Relaxed structures: BiInTe3

In a sheet of BiInTe3, every Te atom was replaced by S or Se. Each began in the structure of BiInTe3, and the atoms and the in-plane lattice relaxed within its symmetry.

A sheet of BiInTe3, relaxed in LDA:
10
Lattice="4.2428 0 0 0 7.3351 0 0 0 20.318" pbc="T T F"
Te 2.121 6.236 6.517
Te 0 2.323 6.632
Bi 0 4.885 8.132
In 2.121 1.231 8.22
Te 0 0 10.159
Te 2.121 3.668 10.159
In 2.121 6.104 12.098
Bi 0 2.451 12.186
Te 0 5.012 13.686
Te 2.121 1.099 13.8

A sheet of BiInS3, unstable to distortion according to a learned potential, relaxed in LDA:
10
Lattice="3.8572 0 0 0 6.7105 0 0 0 19.5157" pbc="T T F"
S 1.929 5.741 6.578
S 0 2.127 6.709
Bi 0 4.498 7.945
In 1.929 1.133 7.993
S 0 0 9.758
S 1.929 3.355 9.758
In 1.929 5.577 11.523
Bi 0 2.213 11.571
S 0 4.583 12.807
S 1.929 0.969 12.938

A sheet of BiInSe3, unstable to distortion according to a learned potential, relaxed in LDA:
10
Lattice="3.9923 0 0 0 6.9317 0 0 0 19.8522" pbc="T T F"
Se 1.996 5.919 6.557
Se 0 2.197 6.682
Bi 0 4.633 8.028
In 1.996 1.169 8.095
Se 0 0 9.926
Se 1.996 3.466 9.926
Bi 0 2.298 11.824
In 1.996 5.763 11.757
Se 0 4.735 13.171
Se 1.996 1.013 13.295
